Relaxed structures: SnSi4C2Ge3

Films of SnSi4C2Ge3 with (100) faces were cut to different thicknesses. Each has the bulk's composition, and bare surfaces. Indices refer to the conventional cell of the ordered crystal (Imm2). The in-plane lattice was held at the bulk's, and all atoms relaxed.

SnSi4C2Ge3 (Imm2), relaxed in r2SCAN:
{"group": "Imm2", "cell": {"a": 3.53, "b": 18.507, "c": 5.295}, "sites": [["C", "4d", 0, 0.3949, 0.261], ["Ge", "2a", 0, 0, 0.1908], ["Ge", "4d", 0, 0.1993, 0.2561], ["Si", "4d", 0, 0.1065, 0.9454], ["Si", "4d", 0, 0.3133, 0.0434], ["Sn", "2b", 0, 0.5, 0.0475]]}

SnSi4C2Ge3 (Imm2), relaxed in PBEsol:
{"group": "Imm2", "cell": {"a": 3.486, "b": 18.517, "c": 5.31}, "sites": [["C", "4d", 0, 0.3949, 0.7383], ["Ge", "2a", 0, 0, 0.8099], ["Ge", "4d", 0, 0.1993, 0.7469], ["Si", "4d", 0, 0.1064, 0.0568], ["Si", "4d", 0, 0.3136, 0.9541], ["Sn", "2b", 0, 0.5, 0.9478]]}

SnSi4C2Ge3 (Imm2), relaxed in r2SCAN+D3(BJ):
{"group": "Imm2", "cell": {"a": 3.51, "b": 18.446, "c": 5.276}, "sites": [["C", "4d", 0, 0.3949, 0.7387], ["Ge", "2a", 0, 0, 0.8094], ["Ge", "4d", 0, 0.1994, 0.7446], ["Si", "4d", 0, 0.1065, 0.0546], ["Si", "4d", 0, 0.3133, 0.9565], ["Sn", "2b", 0, 0.5, 0.9518]]}

The (100) surface of SnSi4C2Ge3 (Imm2), 3.5 Å film, relaxed in r2SCAN:
20
Lattice="5.2948 0 0 0 18.5079 0 0 0 14.7429" pbc="T T F"
Ge 3.502 9.254 5.484
Ge 3.838 5.3 6.002
Ge 3.838 13.207 6.002
Si 2.743 7.304 6.721
Si 2.743 11.204 6.721
Sn 0.246 9.254 7.011
C 3.789 1.875 7.266
Si 2.979 3.484 7.338
Si 2.979 15.024 7.338
C 3.789 16.633 7.266
Si 0.332 5.77 7.405
Si 0.332 12.738 7.405
C 1.142 7.379 7.477
C 1.142 11.129 7.477
Sn 2.893 0 7.732
Si 0.095 1.95 8.022
Si 0.095 16.558 8.022
Ge 1.19 3.953 8.741
Ge 1.19 14.554 8.741
Ge 0.854 0 9.259

The (100) surface of SnSi4C2Ge3 (Imm2), 3.5 Å film, relaxed in PBEsol:
20
Lattice="5.3094 0 0 0 18.5161 0 0 0 14.7429" pbc="T T F"
Ge 3.501 9.258 5.515
Ge 3.838 5.309 5.998
Ge 3.838 13.208 5.998
Si 2.764 7.307 6.777
Si 2.764 11.209 6.777
Sn 0.25 9.258 7.03
C 3.796 1.87 7.236
C 3.796 16.646 7.236
Si 2.991 3.485 7.343
Si 2.991 15.031 7.343
Si 0.337 5.773 7.4
Si 0.337 12.743 7.4
C 1.141 7.388 7.507
C 1.141 11.128 7.507
Sn 2.905 0 7.713
Si 0.109 1.951 7.966
Si 0.109 16.565 7.966
Ge 1.183 3.95 8.745
Ge 1.183 14.567 8.745
Ge 0.846 0 9.228

The (100) surface of SnSi4C2Ge3 (Imm2), 5.2 Å film, relaxed in r2SCAN:
30
Lattice="5.2948 0 0 0 18.5079 0 0 0 16.4859" pbc="T T F"
Ge 4.215 5.421 5.96
Ge 4.215 13.087 5.96
Sn 2.702 0 6.377
C 3.691 1.853 6.633
C 3.691 16.655 6.633
Ge 3.83 9.254 6.736
Si 3.009 3.497 6.847
Si 3.009 15.011 6.847
Si 2.808 7.089 6.958
Si 2.808 11.419 6.958
Ge 0.804 0 8.243
Si 4.616 1.875 8.243
Ge 1.028 3.647 8.243
Si 5.233 5.877 8.243
C 1.4 7.121 8.243
Sn 0.672 9.254 8.243
C 1.4 11.387 8.243
Si 5.233 12.631 8.243
Ge 1.028 14.86 8.243
Si 4.616 16.633 8.243
Si 2.808 7.089 9.528
Si 2.808 11.419 9.528
Si 3.009 3.497 9.639
Si 3.009 15.011 9.639
Ge 3.83 9.254 9.75
C 3.691 1.853 9.853
C 3.691 16.655 9.853
Sn 2.702 0 10.109
Ge 4.215 5.421 10.526
Ge 4.215 13.087 10.526

The (100) surface of SnSi4C2Ge3 (Imm2), 5.2 Å film, relaxed in PBEsol:
30
Lattice="5.3094 0 0 0 18.5161 0 0 0 16.4859" pbc="T T F"
Ge 4.253 5.405 5.955
Ge 4.253 13.111 5.955
Sn 2.716 0 6.407
C 3.687 1.857 6.63
C 3.687 16.659 6.63
Ge 3.833 9.258 6.807
Si 3.022 3.514 6.884
Si 3.022 15.002 6.884
Si 2.821 7.07 6.96
Si 2.821 11.446 6.96
Ge 0.798 0 8.243
Si 4.61 1.866 8.243
Ge 0.995 3.658 8.243
Si 5.222 5.895 8.243
C 1.407 7.08 8.243
Sn 0.748 9.258 8.243
C 1.407 11.436 8.243
Si 5.222 12.621 8.243
Ge 0.995 14.858 8.243
Si 4.61 16.65 8.243
Si 2.821 7.07 9.526
Si 2.821 11.446 9.526
Si 3.022 3.514 9.602
Si 3.022 15.002 9.602
Ge 3.833 9.258 9.679
C 3.687 1.857 9.856
C 3.687 16.659 9.856
Sn 2.716 0 10.079
Ge 4.253 5.405 10.531
Ge 4.253 13.111 10.531

The (100) surface of SnSi4C2Ge3 (Imm2), 7.0 Å film, relaxed in r2SCAN:
40
Lattice="5.2948 0 0 0 18.5079 0 0 0 18.2288" pbc="T T F"
Ge 4.121 5.536 6.071
Ge 4.121 12.972 6.071
Ge 3.726 9.254 6.166
Sn 2.781 0 6.541
C 3.811 1.851 6.796
Si 3.067 3.464 6.781
Si 3.067 15.044 6.781
C 3.811 16.657 6.796
Si 2.754 7.231 7.057
Si 2.754 11.277 7.057
Ge 1.181 3.7 8.118
Sn 0.276 9.254 8.061
Ge 1.181 14.808 8.118
Si 4.903 1.929 8.235
Si 0.1 5.837 8.191
Si 0.1 12.671 8.191
Si 4.903 16.579 8.235
Ge 0.964 0 8.34
C 1.34 7.28 8.279
C 1.34 11.228 8.279
C 3.988 1.974 9.95
Ge 3.612 9.254 9.889
C 3.988 16.534 9.95
Si 2.748 3.417 10.037
Si 2.255 7.325 9.994
Si 2.255 11.183 9.994
Si 2.748 15.091 10.037
Ge 3.828 5.554 10.111
Ge 3.828 12.954 10.111
Sn 2.923 0 10.167
Si 0.106 2.023 11.172
Si 0.106 16.484 11.172
Si 0.419 5.79 11.448
C 1.163 7.403 11.433
C 1.163 11.105 11.433
Si 0.419 12.718 11.448
Sn 0.134 9.254 11.687
Ge 1.078 0 12.063
Ge 1.474 3.718 12.158
Ge 1.474 14.79 12.158

The (100) surface of SnSi4C2Ge3 (Imm2), 7.0 Å film, relaxed in PBEsol:
40
Lattice="5.3094 0 0 0 18.5161 0 0 0 18.2288" pbc="T T F"
Ge 4.173 5.53 6.056
Ge 4.173 12.986 6.056
Ge 3.737 9.258 6.359
Sn 2.688 0 6.53
C 3.774 1.829 6.803
Si 3.096 3.475 6.81
Si 3.096 15.041 6.81
C 3.774 16.687 6.803
Si 2.821 7.17 7.158
Si 2.821 11.346 7.158
Ge 1.15 3.714 8.081
Sn 0.412 9.258 8.077
Ge 1.15 14.802 8.081
Si 4.897 1.929 8.218
Si 0.062 5.855 8.233
Si 0.062 12.661 8.233
Si 4.897 16.587 8.218
C 1.347 7.245 8.308
C 1.347 11.271 8.308
Ge 0.964 0 8.486
Ge 3.619 9.258 9.743
C 4.002 2.013 9.921
C 4.002 16.503 9.921
Si 2.717 3.403 9.996
Si 2.242 7.329 10.011
Si 2.242 11.187 10.011
Si 2.717 15.113 9.996
Ge 3.805 5.544 10.147
Ge 3.805 12.972 10.147
Sn 3.067 0 10.152
Si 0.166 2.088 11.071
Si 0.166 16.428 11.071
Si 0.441 5.783 11.419
C 1.119 7.429 11.426
C 1.119 11.087 11.426
Si 0.441 12.733 11.419
Sn 0.034 9.258 11.699
Ge 1.082 0 11.87
Ge 1.518 3.728 12.173
Ge 1.518 14.788 12.173

The (100) surface of SnSi4C2Ge3 (Imm2), 7.0 Å film, relaxed in r2SCAN+D3(BJ):
40
Lattice="5.2761 0 0 0 18.4467 0 0 0 18.2288" pbc="T T F"
Ge 4.114 5.52 6.062
Ge 4.114 12.926 6.062
Ge 3.716 9.223 6.156
Sn 2.77 0 6.542
C 3.798 1.848 6.793
Si 3.052 3.459 6.773
Si 3.052 14.987 6.773
C 3.798 16.599 6.793
Si 2.745 7.206 7.051
Si 2.745 11.24 7.051
Ge 1.176 3.69 8.121
Sn 0.271 9.223 8.06
Ge 1.176 14.757 8.121
Si 4.885 1.922 8.236
Si 0.094 5.819 8.191
Si 0.094 12.628 8.191
Si 4.885 16.524 8.236
Ge 0.963 0 8.34
C 1.337 7.256 8.28
C 1.337 11.191 8.28
C 3.975 1.968 9.949
Ge 3.601 9.223 9.889
C 3.975 16.479 9.949
Si 2.732 3.405 10.038
Si 2.247 7.301 9.993
Si 2.247 11.146 9.993
Si 2.732 15.042 10.038
Ge 3.814 5.533 10.108
Ge 3.814 12.913 10.108
Sn 2.909 0 10.168
Si 0.107 2.017 11.178
Si 0.107 16.43 11.178
C 1.16 7.376 11.436
C 1.16 11.071 11.436
Si 0.414 5.764 11.456
Si 0.414 12.683 11.456
Sn 0.132 9.223 11.687
Ge 1.078 0 12.073
Ge 1.476 3.703 12.167
Ge 1.476 14.744 12.167
